Computed properties of BaZrInSi2 (Cmmm)

This crystal was modelled from BaHfInGe2 (Cmmm; itself made from Ce2InGe2 by substitution) by replacing Ge by Si, then replacing Hf by Zr.

Method
The geometry is from PBE (VASP, 450 eV cutoff) under symmetry constraints. Values from the machine-learned potential PET-OMat-S follow a separate relaxation.

Computing times, on virtual CPUs of a shared server
Method | k-points | One run
PBE (VASP) | 4×4×9 | 4.3 min on 1 CPU
PET-OMat-S | n/a | under 1 s on 1 CPU
One run is the wall time to compute the 10-atom cell from scratch, at fixed geometry with those k-points, plus any analysis of its bands, orbitals and charges, which differs between methods.

The density of states is a broadened average over interpolated bands, and can be 20% or more from the value at the Fermi level itself.

Structure
The crystal is orthorhombic (Cmmm). Its primitive cell in JSON:
{"lattice_angstrom": [[5.7931, -5.4551, 0.0], [5.7931, 5.4551, 0.0], [0.0, 0.0, 3.9161]], "species": ["Si", "Si", "Si", "Si", "In", "In", "Ba", "Ba", "Zr", "Zr"], "fractional": [[0.184, 0.184, 0.0], [0.816, 0.816, 0.0], [0.607, 0.393, 0.0], [0.393, 0.607, 0.0], [0.0, 0.5, 0.0], [0.5, 0.0, 0.0], [0.1563, 0.8437, 0.5], [0.8437, 0.1563, 0.5], [0.3518, 0.3518, 0.5], [0.6482, 0.6482, 0.5]]}

Stability
At 0 K, PET-OMat-S finds no imaginary vibration in a supercell of 20 atoms.

Properties
Formation energy (eV/atom): PBE gives −0.304, PET-OMat-S gives −0.286
Volume per atom (Å³): PBE gives 24.75, PET-OMat-S gives 24.77
Bulk modulus (GPa): PET-OMat-S gives 53
Density of states at E_F (states/eV per atom): PBE gives 0.40

It has no band gap in PBE.